Relaxed structures: TiCr2

The outermost plane of Cr on both faces of a (10-10) film of TiCr2 was replaced by Mn, Fe or Mo. The film has 24 atoms in its cell. They relaxed, at the in-plane lattice that an earlier step gave it.

A (10-10) film of TiCr2, about 8 Å thick, relaxed in PBEsol:
24
Lattice="4.8271 0 0 0 7.7242 0 0 0 20.0214" pbc="T T F"
Cr 2.414 1.931 6.58
Ti 0 0.517 6.653
Ti 0 3.345 6.653
Cr 1.096 5.793 7.244
Cr 3.731 5.793 7.244
Cr 2.414 0.014 7.872
Cr 2.414 3.848 7.872
Cr 1.171 1.931 8.688
Cr 3.656 1.931 8.688
Ti 0 4.338 9.321
Cr 2.414 5.793 9.321
Ti 0 7.248 9.321
Ti 2.414 0.476 10.701
Cr 0 1.931 10.701
Ti 2.414 3.386 10.701
Cr 1.242 5.793 11.333
Cr 3.585 5.793 11.333
Cr 0 3.876 12.149
Cr 0 7.71 12.149
Cr 1.318 1.931 12.777
Cr 3.509 1.931 12.777
Ti 2.414 4.379 13.369
Cr 0 5.793 13.442
Ti 2.414 7.207 13.369

A (10-10) film of TiCr2, about 8 Å thick, with Mn for the outermost Cr, spin-polarized, relaxed in PBEsol:
24
Lattice="4.8271 0 0 0 7.7242 0 0 0 19.8572" pbc="T T F"
Mn 2.414 1.931 6.442
Ti 0 0.495 6.556
Ti 0 3.367 6.556
Cr 1.095 5.793 7.171
Cr 3.732 5.793 7.171
Cr 2.414 3.873 7.797
Cr 2.414 7.713 7.797
Cr 1.181 1.931 8.575
Cr 3.646 1.931 8.575
Ti 0 4.336 9.242
Ti 0 7.25 9.242
Cr 2.414 5.793 9.273
Ti 2.414 0.474 10.615
Cr 0 1.931 10.584
Ti 2.414 3.388 10.615
Cr 1.233 5.793 11.282
Cr 3.595 5.793 11.282
Cr 0 0.011 12.06
Cr 0 3.851 12.06
Cr 1.319 1.931 12.687
Cr 3.508 1.931 12.687
Ti 2.414 4.357 13.301
Ti 2.414 7.229 13.301
Mn 0 5.793 13.416

A (10-10) film of TiCr2, about 8 Å thick, with Fe for the outermost Cr, spin-polarized, relaxed in PBEsol:
24
Lattice="4.8271 0 0 0 7.7242 0 0 0 19.8572" pbc="T T F"
Fe 2.414 1.931 6.532
Ti 0 0.504 6.557
Ti 0 3.358 6.557
Cr 1.098 5.793 7.172
Cr 3.729 5.793 7.172
Cr 2.414 0 7.796
Cr 2.414 3.862 7.796
Cr 1.173 1.931 8.589
Cr 3.654 1.931 8.589
Ti 0 4.335 9.24
Ti 0 7.252 9.24
Cr 2.414 5.793 9.264
Ti 2.414 0.473 10.617
Cr 0 1.931 10.594
Ti 2.414 3.39 10.617
Cr 1.24 5.793 11.269
Cr 3.587 5.793 11.269
Cr 0 0 12.061
Cr 0 3.862 12.061
Cr 1.315 1.931 12.685
Cr 3.512 1.931 12.685
Ti 2.414 4.366 13.3
Fe 0 5.793 13.325
Ti 2.414 7.22 13.3

A (10-10) film of TiCr2, about 8 Å thick, with Mo for the outermost Cr, relaxed in PBEsol:
24
Lattice="4.8271 0 0 0 7.7242 0 0 0 19.8572" pbc="T T F"
Mo 2.414 1.931 6.287
Ti 0 0.506 6.563
Ti 0 3.356 6.563
Cr 1.09 5.793 7.169
Cr 3.737 5.793 7.169
Cr 2.414 3.867 7.783
Cr 2.414 7.719 7.783
Cr 1.175 1.931 8.591
Cr 3.652 1.931 8.591
Ti 0 4.336 9.243
Ti 0 7.25 9.243
Cr 2.414 5.793 9.256
Ti 2.414 0.474 10.615
Cr 0 1.931 10.601
Ti 2.414 3.388 10.615
Cr 1.238 5.793 11.266
Cr 3.589 5.793 11.266
Cr 0 0.005 12.074
Cr 0 3.857 12.074
Cr 1.323 1.931 12.688
Cr 3.504 1.931 12.688
Ti 2.414 4.368 13.294
Ti 2.414 7.218 13.294
Mo 0 5.793 13.571
